Relaxed structures: PbSnO3

In PbSnO3, one Sn atom in 6 was replaced by Al, Si or In. All runs used one cell of 30 atoms, in which the atoms and the lattice relaxed.

PbSnO3 (R-3c), relaxed in r2SCAN:
{"group": "R-3c", "cell": {"a": 5.776, "c": 14.011}, "sites": [["O", "18e", 0, 0.4416, 0.25], ["Pb", "6a", 0, 0, 0.25], ["Sn", "6b", 0, 0, 0]]}

Al substituting for Sn in PbSnO3 (R-3c), 1 in 6, relaxed in r2SCAN:
{"group": "P-3", "cell": {"a": 5.717, "c": 13.865}, "sites": [["Al", "1a", 0, 0, 0], ["O", "6g", 0.0017, 0.5623, 0.7541], ["O", "6g", 0.1058, 0.7873, 0.0803], ["O", "6g", 0.1058, 0.3389, 0.5816], ["Pb", "2c", 0, 0, 0.2305], ["Pb", "2d", "1/3", "2/3", 0.4185], ["Pb", "2d", "1/3", "2/3", 0.9213], ["Sn", "1b", 0, 0, 0.5], ["Sn", "2d", "1/3", "2/3", 0.161], ["Sn", "2d", "1/3", "2/3", 0.6686]]}

Al substituting for Sn in PbSnO3 (R-3c), 1 in 6, relaxed in PBEsol:
{"group": "P-3", "cell": {"a": 5.721, "c": 13.819}, "sites": [["Al", "1a", 0, 0, 0], ["O", "6g", 0.002, 0.5666, 0.7544], ["O", "6g", 0.1013, 0.784, 0.0804], ["O", "6g", 0.102, 0.3398, 0.5812], ["Pb", "2c", 0, 0, 0.2304], ["Pb", "2d", "1/3", "2/3", 0.4188], ["Pb", "2d", "1/3", "2/3", 0.9202], ["Sn", "1b", 0, 0, 0.5], ["Sn", "2d", "1/3", "2/3", 0.1604], ["Sn", "2d", "1/3", "2/3", 0.6688]]}

Al substituting for Sn in PbSnO3 (R-3c), 1 in 6, relaxed in r2SCAN+rVV10:
{"group": "P-3", "cell": {"a": 5.7, "c": 13.806}, "sites": [["Al", "1a", 0, 0, 0], ["O", "6g", 0.0013, 0.562, 0.754], ["O", "6g", 0.1048, 0.7864, 0.0801], ["O", "6g", 0.1055, 0.3383, 0.5819], ["Pb", "2c", 0, 0, 0.2319], ["Pb", "2d", "1/3", "2/3", 0.4175], ["Pb", "2d", "1/3", "2/3", 0.9212], ["Sn", "1b", 0, 0, 0.5], ["Sn", "2d", "1/3", "2/3", 0.1607], ["Sn", "2d", "1/3", "2/3", 0.6686]]}

Si substituting for Sn in PbSnO3 (R-3c), 1 in 6, relaxed in r2SCAN:
{"group": "P-3", "cell": {"a": 5.691, "c": 13.835}, "sites": [["O", "6g", 0.0051, 0.5473, 0.7604], ["O", "6g", 0.1137, 0.8115, 0.0769], ["O", "6g", 0.1158, 0.3397, 0.5823], ["Pb", "2c", 0, 0, 0.2331], ["Pb", "2d", "1/3", "2/3", 0.4212], ["Pb", "2d", "1/3", "2/3", 0.9137], ["Si", "1a", 0, 0, 0], ["Sn", "1b", 0, 0, 0.5], ["Sn", "2d", "1/3", "2/3", 0.156], ["Sn", "2d", "1/3", "2/3", 0.6703]]}

Si substituting for Sn in PbSnO3 (R-3c), 1 in 6, relaxed in PBEsol:
{"group": "P-3", "cell": {"a": 5.696, "c": 13.799}, "sites": [["O", "6g", 0.0058, 0.5535, 0.7609], ["O", "6g", 0.1064, 0.8056, 0.0772], ["O", "6g", 0.1112, 0.3406, 0.5819], ["Pb", "2c", 0, 0, 0.2329], ["Pb", "2d", "1/3", "2/3", 0.4218], ["Pb", "2d", "1/3", "2/3", 0.9132], ["Si", "1a", 0, 0, 0], ["Sn", "1b", 0, 0, 0.5], ["Sn", "2d", "1/3", "2/3", 0.1555], ["Sn", "2d", "1/3", "2/3", 0.6704]]}

Si substituting for Sn in PbSnO3 (R-3c), 1 in 6, relaxed in r2SCAN+rVV10:
{"group": "P-3", "cell": {"a": 5.673, "c": 13.786}, "sites": [["O", "6g", 0.0043, 0.5472, 0.76], ["O", "6g", 0.1138, 0.8111, 0.0768], ["O", "6g", 0.115, 0.3387, 0.5828], ["Pb", "2c", 0, 0, 0.2346], ["Pb", "2d", "1/3", "2/3", 0.4196], ["Pb", "2d", "1/3", "2/3", 0.9141], ["Si", "1a", 0, 0, 0], ["Sn", "1b", 0, 0, 0.5], ["Sn", "2d", "1/3", "2/3", 0.1558], ["Sn", "2d", "1/3", "2/3", 0.6702]]}

In substituting for Sn in PbSnO3 (R-3c), 1 in 6, spin-polarized, relaxed in r2SCAN:
{"group": "P-3", "cell": {"a": 5.795, "c": 14.068}, "sites": [["In", "1a", 0, 0, 0], ["O", "6g", 0.0072, 0.4394, 0.2553], ["O", "6g", 0.0935, 0.7403, 0.0809], ["O", "6g", 0.1049, 0.3276, 0.5857], ["Pb", "2c", 0, 0, 0.2588], ["Pb", "2d", "1/3", "2/3", 0.4114], ["Pb", "2d", "1/3", "2/3", 0.9308], ["Sn", "1b", 0, 0, 0.5], ["Sn", "2d", "1/3", "2/3", 0.1696], ["Sn", "2d", "1/3", "2/3", 0.6666]]}

In substituting for Sn in PbSnO3 (R-3c), 1 in 6, spin-polarized, relaxed in PBEsol:
{"group": "P-3", "cell": {"a": 5.8, "c": 14.027}, "sites": [["In", "1a", 0, 0, 0], ["O", "6g", 0.0087, 0.4359, 0.256], ["O", "6g", 0.0923, 0.7386, 0.0803], ["O", "6g", 0.0995, 0.3265, 0.5863], ["Pb", "2c", 0, 0, 0.2594], ["Pb", "2d", "1/3", "2/3", 0.4103], ["Pb", "2d", "1/3", "2/3", 0.9324], ["Sn", "1b", 0, 0, 0.5], ["Sn", "2d", "1/3", "2/3", 0.1695], ["Sn", "2d", "1/3", "2/3", 0.6665]]}

In substituting for Sn in PbSnO3 (R-3c), 1 in 6, spin-polarized, relaxed in r2SCAN+rVV10:
{"group": "P-3", "cell": {"a": 5.777, "c": 13.995}, "sites": [["In", "1a", 0, 0, 0], ["O", "6g", 0.0057, 0.4375, 0.2545], ["O", "6g", 0.0925, 0.741, 0.0816], ["O", "6g", 0.105, 0.3293, 0.585], ["Pb", "2c", 0, 0, 0.2563], ["Pb", "2d", "1/3", "2/3", 0.4136], ["Pb", "2d", "1/3", "2/3", 0.9288], ["Sn", "1b", 0, 0, 0.5], ["Sn", "2d", "1/3", "2/3", 0.1696], ["Sn", "2d", "1/3", "2/3", 0.6667]]}
